Relaxed structures: BSe

Sheets with different numbers of (0001) layers were taken from layered BSe, stacked as in the bulk. Each sheet stands free in vacuum, and its atoms and in-plane lattice relaxed.

BSe (R3m), relaxed in HSE06+D3 (VASP):
{"group": "R3m", "cell": {"a": 3.218, "c": 21.969}, "sites": [["B", "3a", 0, 0, 0.0759], ["B", "3a", 0, 0, 0.9981], ["Se", "3a", 0, 0, 0.2893], ["Se", "3a", 0, 0, 0.4514]]}

BSe (R3m), relaxed in rVV10 (Quantum ESPRESSO):
{"group": "R3m", "cell": {"a": 3.281, "c": 21.454}, "sites": [["B", "3a", 0, 0, 0.0093], ["B", "3a", 0, 0, 0.9295], ["Se", "3a", 0, 0, 0.5517], ["Se", "3a", 0, 0, 0.7205]]}

BSe (R3m), relaxed in r2SCAN+D3(BJ) (our DFT code):
{"group": "R3m", "cell": {"a": 3.233, "c": 21.505}, "sites": [["B", "3a", 0, 0, 0.0091], ["B", "3a", 0, 0, 0.9298], ["Se", "3a", 0, 0, 0.553], ["Se", "3a", 0, 0, 0.7192]]}

A sheet of BSe (R3m), 1 layer, relaxed in HSE06+D3 (VASP):
4
Lattice="3.2193 0 0 -1.6096 2.788 0 0 0 16.6159" pbc="T T F"
Se -0.01 1.853 6.525
B 1.599 2.782 7.452
B 1.599 2.782 9.164
Se -0.01 1.853 10.09

A sheet of BSe (R3m), 1 layer, relaxed in rVV10 (Quantum ESPRESSO):
4
Lattice="3.2777 0 0 -1.6388 2.8386 0 0 0 16.6159" pbc="T T F"
Se -0.011 1.886 6.495
B 1.628 2.832 7.451
B 1.628 2.832 9.165
Se -0.011 1.886 10.121

A sheet of BSe (R3m), 1 layer, relaxed in r2SCAN+D3(BJ) (our DFT code):
4
Lattice="3.2341 0 0 -1.6171 2.8008 0 0 0 16.6159" pbc="T T F"
Se -0.01 1.861 6.518
B 1.607 2.795 7.453
B 1.607 2.795 9.162
Se -0.01 1.861 10.098

A sheet of BSe (R3m), 2 layers, relaxed in HSE06+D3 (VASP):
8
Lattice="3.2185 0 0 -1.6092 2.7873 0 0 0 23.7647" pbc="T T F"
Se -0.01 1.852 6.431
B 1.599 2.781 7.357
B 1.599 2.781 9.069
Se -0.01 1.852 9.994
Se 1.599 2.781 13.77
B 1.599 0.923 14.696
B 1.599 0.923 16.407
Se 1.599 2.781 17.334

A sheet of BSe (R3m), 2 layers, relaxed in rVV10 (Quantum ESPRESSO):
8
Lattice="3.2793 0 0 -1.6397 2.84 0 0 0 23.7647" pbc="T T F"
Se -0.011 1.887 6.495
B 1.629 2.834 7.451
B 1.629 2.834 9.164
Se -0.011 1.887 10.12
Se 1.629 2.834 13.645
B 1.629 0.941 14.601
B 1.629 0.941 16.313
Se 1.629 2.834 17.269

A sheet of BSe (R3m), 4 layers, relaxed in HSE06+D3 (VASP):
16
Lattice="3.2182 0 0 -1.6091 2.787 0 0 0 38.0625" pbc="T T F"
Se -0.01 1.852 6.239
B 1.599 2.781 7.165
B 1.599 2.781 8.876
Se -0.01 1.852 9.802
Se 1.599 2.781 13.594
B 1.599 0.923 14.52
B 1.599 0.923 16.23
Se 1.599 2.781 17.156
Se 1.599 0.923 20.909
B -0.01 1.852 21.835
B -0.01 1.852 23.545
Se 1.599 0.923 24.47
Se -0.01 1.852 28.258
B 1.599 2.781 29.184
B 1.599 2.781 30.895
Se -0.01 1.852 31.821

A sheet of BSe (R3m), 4 layers, relaxed in rVV10 (Quantum ESPRESSO):
16
Lattice="3.2803 0 0 -1.6401 2.8408 0 0 0 38.0625" pbc="T T F"
Se -0.011 1.888 6.526
B 1.63 2.835 7.482
B 1.63 2.835 9.195
Se -0.011 1.888 10.151
Se 1.63 2.835 13.649
B 1.63 0.941 14.605
B 1.63 0.941 16.317
Se 1.63 2.835 17.273
Se 1.63 0.941 20.782
B -0.011 1.888 21.738
B -0.011 1.888 23.45
Se 1.63 0.941 24.406
Se -0.011 1.888 27.919
B 1.63 2.835 28.875
B 1.63 2.835 30.587
Se -0.011 1.888 31.543

A sheet of BSe (R3m), 4 layers, relaxed in r2SCAN+D3(BJ) (our DFT code):
16
Lattice="3.2336 0 0 -1.6168 2.8004 0 0 0 38.0625" pbc="T T F"
Se -0.01 1.861 6.476
B 1.606 2.794 7.411
B 1.606 2.794 9.119
Se -0.01 1.861 10.054
Se 1.606 2.794 13.661
B 1.606 0.927 14.595
B 1.606 0.927 16.302
Se 1.606 2.794 17.236
Se 1.606 0.927 20.831
B -0.01 1.861 21.765
B -0.01 1.861 23.472
Se 1.606 0.927 24.407
Se -0.01 1.861 28.004
B 1.606 2.794 28.938
B 1.606 2.794 30.646
Se -0.01 1.861 31.581
